Relaxed structures: CaLa3Pt2

Films of CaLa3Pt2 with (110) faces were cut to different thicknesses. Each has the bulk's composition, and bare surfaces. Indices refer to the conventional cell of the ordered crystal (Pmc21). The in-plane lattice was held at the bulk's, and all atoms relaxed.

The (110) surface of CaLa3Pt2 (Pmc21), 4.3 Å film, relaxed in PBEsol:
12
Lattice="7.3921 0 0 0 10.2732 0 0 0 16.6114" pbc="T T F"
La 3.21 3.463 6.607
Ca 0.422 8.498 6.563
Pt 5.498 4.618 7.629
La 6.735 2.056 7.676
La 4.235 7.194 7.69
Pt 5.496 9.76 7.693
La 3.038 0.299 8.936
Pt 1.8 2.868 8.918
La 0.539 5.434 8.922
Pt 1.802 8.01 8.983
Ca 4.118 4.13 10.048
La 6.906 9.165 10.004

The (110) surface of CaLa3Pt2 (Pmc21), 4.3 Å film, relaxed in r2SCAN:
12
Lattice="7.5009 0 0 0 10.4273 0 0 0 16.6114" pbc="T T F"
Ca 0.394 8.637 6.549
La 3.298 3.526 6.562
Pt 5.569 4.691 7.641
La 6.824 2.09 7.691
La 4.301 7.32 7.706
Pt 5.586 9.909 7.737
La 3.073 0.3 8.921
Pt 1.836 2.908 8.874
La 0.55 5.497 8.905
Pt 1.819 8.126 8.97
La 7.048 9.291 10.05
Ca 4.145 4.18 10.063

The (110) surface of CaLa3Pt2 (Pmc21), 8.6 Å film, relaxed in PBEsol:
24
Lattice="7.3921 0 0 0 10.2732 0 0 0 20.9295" pbc="T T F"
Ca 0.596 9.492 6.709
La 3.073 4.309 6.828
La 5.998 2.317 7.392
La 4.948 7.496 7.386
Pt 1.438 2.352 8.034
Pt 2.216 7.419 8.097
Pt 5.199 4.865 8.785
Pt 5.769 9.998 8.768
La 0.661 5.057 8.984
La 2.898 10.197 8.987
La 0.031 8.223 10.28
Ca 3.581 3.057 10.356
Ca 7.277 1.652 10.574
La 3.727 6.76 10.649
La 6.594 4.785 11.942
La 4.357 9.926 11.946
Pt 1.502 10.117 12.145
Pt 2.073 4.985 12.161
Pt 5.912 7.563 12.832
Pt 5.134 2.357 12.896
La 2.302 2.392 13.537
La 1.252 7.486 13.543
La 6.769 0.4 14.101
Ca 4.292 5.491 14.22

The (110) surface of CaLa3Pt2 (Pmc21), 13.0 Å film, relaxed in PBEsol:
36
Lattice="7.3921 0 0 0 10.2732 0 0 0 25.2475" pbc="T T F"
Ca 0.586 9.417 6.69
La 3.101 4.341 6.82
La 6.003 2.29 7.445
La 4.994 7.463 7.477
Pt 1.469 2.388 8.023
Pt 2.219 7.421 8.125
Pt 5.844 10.055 8.841
Pt 5.13 4.886 8.882
La 0.596 5.081 8.924
La 2.963 10.203 8.896
Ca 3.458 3.032 10.24
La 0.117 8.255 10.245
Ca 0.09 1.739 10.645
La 3.533 6.801 10.759
Pt 1.596 4.865 11.822
La 6.096 4.842 11.89
Pt 1.957 9.958 11.869
La 4.856 9.987 11.861
La 2.4 2.222 13.357
Pt 5.292 2.199 13.425
La 1.16 7.351 13.386
Pt 5.653 7.379 13.379
La 7.229 0.263 14.488
Ca 3.786 5.325 14.602
Ca 7.154 4.032 15.007
La 3.813 9.083 15.002
La 4.292 1.983 16.324
Pt 1.434 2.179 16.366
La 6.659 7.135 16.352
Pt 2.148 7.283 16.407
Pt 5.915 9.917 17.122
Pt 5.165 4.677 17.224
La 2.307 4.774 17.803
La 1.297 9.874 17.77
La 6.797 2.724 18.427
Ca 4.282 7.92 18.558

The (110) surface of CaLa3Pt2 (Pmc21), 13.0 Å film, relaxed in r2SCAN:
36
Lattice="7.5009 0 0 0 10.4273 0 0 0 25.2475" pbc="T T F"
Ca 0.555 9.483 6.594
La 3.199 4.351 6.736
La 6.131 2.294 7.396
La 5.021 7.556 7.407
Pt 1.517 2.478 7.98
Pt 2.23 7.567 8.051
La 0.581 5.202 8.795
Pt 5.915 10.198 8.808
La 3.031 10.404 8.762
Pt 5.22 4.97 8.857
Ca 3.49 3.136 10.211
La 0.143 8.45 10.211
Ca 0.117 1.779 10.614
La 3.555 6.919 10.703
Pt 1.591 4.975 11.76
Pt 2.002 10.117 11.828
La 4.904 10.168 11.842
La 6.211 4.946 11.876
La 2.46 2.224 13.372
La 1.153 7.429 13.406
Pt 5.753 7.481 13.419
Pt 5.342 2.196 13.487
La 7.306 0.251 14.544
Ca 3.867 5.391 14.634
Ca 7.24 4.034 15.036
La 3.894 9.148 15.037
Pt 1.469 2.2 16.39
Pt 2.165 7.4 16.439
La 4.331 1.968 16.452
La 6.781 7.194 16.485
Pt 5.98 10.031 17.196
Pt 5.267 4.692 17.267
La 1.271 10.042 17.841
La 2.381 4.876 17.851
La 6.949 2.819 18.512
Ca 4.306 8.114 18.653
